Computed properties of InAlSe2Te (Cm)

The starting structure is that of In2Se3 (C2/m), with 1/2 of the In replaced by Al and 1/3 of the Se replaced by Te in one ordered arrangement.

How was it computed?
We optimised the atoms and lattice with plane-wave PBE+D3(BJ) in VASP, keeping the symmetry.

Computing times, on virtual CPUs of a shared server
Method | k-points | One run
PBE+D3(BJ) (VASP) | 11×11×4 | 3.5 min on 1 CPU
One run is the wall time to compute the 5-atom cell from scratch, at fixed geometry with those k-points, plus any analysis of its bands, orbitals and charges, which differs between methods.

The density of states is a broadened average over interpolated bands, and can be 20% or more from the value at the Fermi level itself.

Where are the atoms?
The crystal is monoclinic (Cm). Its primitive cell in extended XYZ format, in Å:
5
Lattice="3.413 -1.9371 -0.0033 3.413 1.9371 -0.0033 -0.0376 0 9.6324" pbc="T T T"
Al 4.428 0 7.583
Se 4.463 0 3.379
Se 2.204 0 6.435
In 2.216 0 2.005
Te 0.228 0 9.482

What does the calculation predict?
Property | PBE+D3(BJ)
Formation energy (eV/atom) | −0.478
Volume per atom (Å³) | 25.47
Density of states at E_F (states/eV per atom) | 0.14

It has no band gap in PBE+D3(BJ), and the states at the Fermi level are mainly Te p and Se p.